Relaxed structures: Pt2SSe2Te

The amount of Bi in Pt2SSe2Te was varied, by putting it in place of one Se atom (site 1 of 2) in cells of 24 and 12 atoms. In each cell the atoms and the lattice relaxed.

Bi substituting for Se (site 1 of 2) in Pt2SSe2Te (Pm), 12.5% Bi, relaxed in PBE+D3(BJ) (GPAW):
24
Lattice="-4.8162 0 -6.5747 4.9075 0 -6.6604 -4.8619 -7.6573 0.0429" pbc="T T T"
Bi -3.328 -5.743 -12.121
Se -6.109 -7.596 -11.039
Se -1.287 -3.791 -10.988
Pt 0.022 -1.856 -9.931
Pt -4.851 -5.743 -9.834
Te -3.397 -7.628 -8.745
Te -3.397 -3.858 -8.745
S -1.163 -1.779 -7.8
S -1.018 -5.743 -7.715
S -6.048 -5.743 -7.558
Pt -0.017 -3.769 -6.669
Pt -4.885 -7.64 -6.553
Pt -4.885 -3.846 -6.553
Se -3.665 -1.926 -5.472
Se 1.197 -1.903 -5.515
Se -3.642 -5.743 -5.427
Se -1.292 -3.89 -4.465
Se -1.333 -0.038 -4.371
Pt -0.023 -1.973 -3.313
Pt -4.874 -5.743 -3.248
Te -3.444 -3.784 -2.176
Te 1.418 -0.045 -2.219
S -1.209 -2.049 -1.183
Pt -0.063 -0.06 -0.052

Bi substituting for Se (site 1 of 2) in Pt2SSe2Te (Pm), 25% Bi, relaxed in PBE+D3(BJ) (GPAW):
12
Lattice="-4.9022 3.8464 0.0194 4.9022 3.8464 -0.0194 0.0146 -3.8464 -6.6237" pbc="T T T"
Bi 1.478 -1.923 -5.54
Se 1.155 1.923 -5.545
Se -1.304 -0.028 -4.418
Se -1.304 3.874 -4.418
Pt -0.018 1.923 -3.31
Pt 4.833 1.923 -3.261
Te 1.4 -0.017 -2.201
Te 1.4 3.864 -2.201
S -1.095 1.923 -1.095
S -1.412 5.77 -1.085
Pt 4.824 3.809 -0.052
Pt -0.079 3.884 -0.032
